Computed properties of Pd2Pt3Ag4 (Fmm2)

This crystal was derived from Pd5Ag4 (I4/mmm) by replacing 60% of the Pd by Pt in an ordered pattern.

r2SCAN: meta-GGA DFT (our DFT code), gave the structure
HSE06: hybrid DFT (our DFT code), relaxed for itself
PBEsol: plane-wave DFT (our DFT code), relaxed for itself

Computing times, on virtual CPUs of a shared Intel Xeon server
Method | k-points | One run
r2SCAN (our DFT code) | 9×9×9 | 4.2 min on 2 CPUs
PBEsol (our DFT code) | 9×9×9 | 5.4 min on 1 CPU
LAK (VASP) | 9×9×9 | not given
HSE06 (our DFT code) | 9×9×9 | 3.3 min on 16 CPUs
HISS (our DFT code) | 9×9×9 | 4.5 min on 16 CPUs
One run is the wall time to compute the 9-atom cell from scratch, at fixed geometry with those k-points, plus any analysis of its bands, orbitals and charges, which differs between methods.

HSE06 tends to make a metal's bands too wide and its moments too large, so a GGA is often nearer to measurement. The density of states is a broadened average over interpolated bands, and can be 20% or more from the value at the Fermi level itself.

The crystal is orthorhombic (Fmm2). Its primitive cell in extended XYZ format, in Å:
9
Lattice="-4.214 4.214 1.9859 4.214 -4.214 1.9859 4.2811 4.2811 -1.9859" pbc="T T T"
Pd 4.275 4.275 1.986
Pd 1.427 1.427 1.986
Pt 2.882 2.882 0
Pt 5.687 2.87 0
Pt 2.87 5.687 0
Ag 2.801 0.032 0
Ag 1.463 4.248 1.986
Ag 0.032 2.801 0
Ag 4.248 1.463 1.986

Property | Method and value
Formation energy (eV/atom) | r2SCAN gives −0.021, HSE06 gives −0.031, PBEsol gives 0.007
Volume per atom (Å³) | r2SCAN gives 15.92, HSE06 gives 16.00, PBEsol gives 15.50
Bulk modulus (GPa) | PBEsol gives 186
Density of states within 0.4 eV of E_F (states/eV per atom) | r2SCAN gives 0.68, HSE06 gives 0.41, PBEsol gives 0.77
Shear modulus (GPa) | PBEsol gives 58
Debye temperature from elasticity (K) | PBEsol gives 268

It has no band gap in r2SCAN, and the states at the Fermi level are mainly Pt d and Pd d. It has none in HSE06 or HISS either. The machine-learned potential MACE-MPA-0 disagrees on the bulk modulus, giving 135 GPa.

At 0 K, r2SCAN finds no imaginary vibration at the zone centre. Its r2SCAN energy of mixing from Pd5Ag4 and Pt5Ag4 in the I4/mmm structure is +4 meV/atom.